Relaxed structures: CaBi2SnO6

A uniaxial stress strained CaBi2SnO6 along [11-20]. Positive strain is tensile. The atoms and the rest of the lattice relaxed, so that the only stress is the imposed one.

CaBi2SnO6 (R3), relaxed in SCAN+rVV10 (VASP):
{"group": "R3", "cell": {"a": 5.872, "c": 14.676}, "sites": [["Bi", "3a", 0, 0, 0.2195], ["Bi", "3a", 0, 0, 0.7197], ["Ca", "3a", 0, 0, 0.9991], ["O", "9b", 0.0099, 0.4119, 0.7773], ["O", "9b", 0.0287, 0.751, 0.6056], ["Sn", "3a", 0, 0, 0.5071]]}

CaBi2SnO6 (R3), relaxed in HSE12 (our DFT code):
{"group": "R3", "cell": {"a": 5.888, "c": 14.97}, "sites": [["Bi", "3a", 0, 0, 0.2121], ["Bi", "3a", 0, 0, 0.7107], ["Ca", "3a", 0, 0, 0.9994], ["O", "9b", 0.0128, 0.43, 0.781], ["O", "9b", 0.0409, 0.7634, 0.607], ["Sn", "3a", 0, 0, 0.5082]]}

CaBi2SnO6 (R3), -0.5% uniaxial strain along [11-20], relaxed in r2SCAN (our DFT code):
10
Lattice="2.9189 -1.7113 4.9298 -0.0148 3.4132 4.9352 -2.9419 -1.7075 4.9446" pbc="T T T"
Bi -0.031 0 4.2
O -0.923 -1.247 5.827
O 1.536 -0.169 5.846
O -0.634 1.415 5.825
Sn -0.015 -0.009 7.293
O 0.5 -1.758 8.23
O -1.793 0.444 8.209
O 1.238 1.326 8.21
Ca 2.894 1.697 9.874
Bi -0.035 -0.022 11.597

CaBi2SnO6 (R3), -0.5% uniaxial strain along [11-20], relaxed in PBEsol (our DFT code):
10
Lattice="2.9101 -1.6978 4.9253 -0.005 3.3935 4.9275 -2.9198 -1.6976 4.931" pbc="T T T"
Bi -0.014 0 4.156
O -0.902 -1.272 5.824
O 1.555 -0.145 5.837
O -0.652 1.419 5.824
Sn -0.005 -0.005 7.28
O 0.549 -1.747 8.227
O -1.793 0.398 8.214
O 1.216 1.358 8.218
Ca 2.9 1.691 9.855
Bi -0.014 -0.009 11.55

CaBi2SnO6 (R3), -0.5% uniaxial strain along [11-20], relaxed in HSE06 (our DFT code):
10
Lattice="2.9217 -1.7135 4.989 -0.0157 3.4094 4.9923 -2.9453 -1.709 5.0045" pbc="T T T"
Bi -0.025 -0.001 4.318
O -0.939 -1.227 5.89
O 1.515 -0.194 5.9
O -0.609 1.414 5.888
Sn -0.016 -0.013 7.371
O 0.462 -1.772 8.293
O -1.78 0.47 8.281
O 1.264 1.29 8.28
Ca 2.896 1.692 9.989
Bi -0.034 -0.021 11.793

CaBi2SnO6 (R3), -0.5% uniaxial strain along [11-20], relaxed in HSE12 (our DFT code):
10
Lattice="2.924 -1.7106 4.9917 -0.0083 3.4078 4.9921 -2.9375 -1.7089 5.0004" pbc="T T T"
Bi -0.014 -0.001 4.336
O -0.943 -1.208 5.887
O 1.509 -0.213 5.895
O -0.581 1.414 5.887
Sn -0.008 -0.011 7.369
O 0.44 -1.774 8.281
O -1.759 0.493 8.272
O 1.285 1.268 8.274
Ca 2.909 1.692 9.991
Bi -0.019 -0.015 11.807

CaBi2SnO6 (R3), +0.5% uniaxial strain along [11-20], relaxed in r2SCAN (our DFT code):
10
Lattice="2.974 -1.6873 4.9376 0.0101 3.3943 4.9383 -2.9457 -1.6826 4.9223" pbc="T T T"
Bi 0.029 0.016 4.197
Ca -2.937 -1.674 4.933
O -0.908 -1.248 5.838
O 1.548 -0.162 5.817
O -0.613 1.423 5.83
Sn 0.013 0.017 7.288
O 0.532 -1.743 8.198
O -1.762 0.434 8.222
O 1.296 1.327 8.209
Bi 0.026 0.036 11.588

CaBi2SnO6 (R3), +0.5% uniaxial strain along [11-20], relaxed in PBEsol (our DFT code):
10
Lattice="2.9493 -1.6852 4.9225 0.0051 3.3727 4.9202 -2.9392 -1.6852 4.9164" pbc="T T T"
Bi 0.013 0.001 4.149
Ca -2.934 -1.68 4.922
O -0.903 -1.275 5.822
O 1.555 -0.145 5.81
O -0.651 1.418 5.821
Sn 0.005 0.005 7.269
O 0.563 -1.743 8.199
O -1.786 0.385 8.211
O 1.252 1.35 8.206
Bi 0.014 0.009 11.531

CaBi2SnO6 (R3), +0.5% uniaxial strain along [11-20], relaxed in HSE06 (our DFT code):
10
Lattice="2.9741 -1.6859 4.9956 0.0051 3.404 5.0035 -2.9518 -1.6789 4.9845" pbc="T T T"
Bi 0.021 0.02 4.323
Ca -2.944 -1.668 4.995
O -0.925 -1.214 5.898
O 1.534 -0.183 5.884
O -0.583 1.427 5.89
Sn 0.007 0.023 7.37
O 0.484 -1.742 8.274
O -1.757 0.487 8.291
O 1.317 1.303 8.278
Bi 0.014 0.041 11.797

CaBi2SnO6 (R3), +0.5% uniaxial strain along [11-20], relaxed in HSE12 (our DFT code):
10
Lattice="2.9688 -1.6871 4.9885 0.0079 3.3963 4.9914 -2.9516 -1.6863 4.9783" pbc="T T T"
Bi 0.017 0.008 4.328
Ca -2.944 -1.679 4.99
O -0.931 -1.202 5.882
O 1.522 -0.202 5.873
O -0.569 1.422 5.88
Sn 0.008 0.016 7.357
O 0.46 -1.751 8.256
O -1.748 0.498 8.266
O 1.325 1.28 8.261
Bi 0.018 0.025 11.787

CaBi2SnO6 (R3), +1% uniaxial strain along [11-20], relaxed in r2SCAN (our DFT code):
10
Lattice="3.0694 -1.7153 4.979 -0.0081 3.4377 4.9866 -2.8799 -1.5946 4.906" pbc="T T T"
Bi 0.185 0.212 4.158
O 1.553 -0.208 5.788
O -0.536 1.429 5.822
O -0.987 -1.289 6.065
Sn 0.067 0.057 7.3
O 0.659 -1.718 8.176
O 1.419 1.304 8.204
O -1.586 0.443 8.438
Ca 0.195 -3.261 9.868
Bi 0.018 0.284 11.585

CaBi2SnO6 (R3), +1% uniaxial strain along [11-20], relaxed in PBEsol (our DFT code):
10
Lattice="2.9696 -1.6792 4.9219 0.0104 3.3632 4.9173 -2.9481 -1.6788 4.9091" pbc="T T T"
Bi 0.027 0.002 4.146
Ca -2.938 -1.669 4.917
O -0.903 -1.277 5.822
O 1.557 -0.145 5.798
O -0.649 1.418 5.82
Sn 0.011 0.01 7.264
O 0.571 -1.74 8.187
O -1.781 0.379 8.211
O 1.27 1.347 8.201
Bi 0.027 0.017 11.522

CaBi2SnO6 (R3), +1% uniaxial strain along [11-20], relaxed in SCAN+rVV10 (VASP):
10
Lattice="3.0121 -1.688 4.9102 -0.0008 3.3816 4.9127 -2.917 -1.6318 4.8729" pbc="T T T"
Bi 0.082 0.086 4.106
O 1.559 -0.142 5.76
O -0.613 1.411 5.781
O -0.905 -1.287 5.869
Sn 0.029 0.031 7.24
O 0.626 -1.712 8.137
O 1.323 1.343 8.15
O -1.719 0.395 8.243
Ca 0.106 -3.289 9.79
Bi 0.024 0.116 11.453

CaBi2SnO6 (R3), +1% uniaxial strain along [11-20], relaxed in HSE06 (our DFT code):
10
Lattice="3.121 -1.7503 5.0016 0.0033 3.5287 5.0092 -2.8359 -1.5847 4.8864" pbc="T T T"
Bi 0.275 0.349 4.142
O 1.48 -0.371 5.727
O -0.435 1.466 5.83
O -1.135 -1.244 6.263
Sn 0.138 0.086 7.297
O 0.706 -1.746 8.119
O 1.573 1.254 8.145
O -1.343 0.485 8.631
Ca 0.284 -3.281 9.834
Bi 0.013 0.521 11.533

CaBi2SnO6 (R3), +1% uniaxial strain along [11-20], other dimensions held, relaxed in r2SCAN (our DFT code):
10
Lattice="2.9746 -1.7004 4.9352 0 3.4007 4.9352 -2.9746 -1.7004 4.9352" pbc="T T T"
Bi 0.01 0.001 4.211
Ca -2.969 -1.694 4.951
O -0.926 -1.252 5.832
O 1.536 -0.179 5.819
O -0.623 1.419 5.829
Sn -0.004 0.005 7.292
O 0.5 -1.762 8.204
O -1.786 0.438 8.216
O 1.29 1.314 8.204
Bi -0.002 0.009 11.606

CaBi2SnO6 (R3), +1% uniaxial strain along [11-20], other dimensions held, relaxed in PBEsol (our DFT code):
10
Lattice="2.9589 -1.6914 4.9237 0 3.3828 4.9237 -2.9589 -1.6914 4.9237" pbc="T T T"
Bi 0.009 0 4.162
Ca -2.954 -1.686 4.933
O -0.911 -1.278 5.824
O 1.551 -0.149 5.812
O -0.658 1.419 5.823
Sn -0.003 0.005 7.276
O 0.551 -1.75 8.202
O -1.799 0.39 8.215
O 1.254 1.351 8.205
Bi 0.001 0.007 11.549

CaBi2SnO6 (R3), +1% uniaxial strain along [11-20], other dimensions held, relaxed in HSE06 (our DFT code):
10
Lattice="2.9777 -1.7022 4.9994 0 3.4043 4.9994 -2.9777 -1.7022 4.9994" pbc="T T T"
Bi 0.005 -0.003 4.338
Ca -2.973 -1.696 5.013
O -0.944 -1.22 5.896
O 1.522 -0.21 5.889
O -0.587 1.42 5.895
Sn -0.003 0.006 7.376
O 0.455 -1.768 8.282
O -1.77 0.486 8.288
O 1.319 1.279 8.28
Bi 0 0.003 11.819

CaBi2SnO6 (R3), +1% uniaxial strain along [11-20], other dimensions held, relaxed in HSE12 (our DFT code):
10
Lattice="2.975 -1.7006 4.9933 0 3.4012 4.9933 -2.975 -1.7006 4.9933" pbc="T T T"
Bi 0.005 -0.003 4.346
Ca -2.97 -1.694 5.008
O -0.954 -1.203 5.888
O 1.51 -0.226 5.879
O -0.567 1.418 5.885
Sn -0.003 0.006 7.367
O 0.431 -1.769 8.265
O -1.759 0.507 8.273
O 1.332 1.259 8.264
Bi 0 0.005 11.816
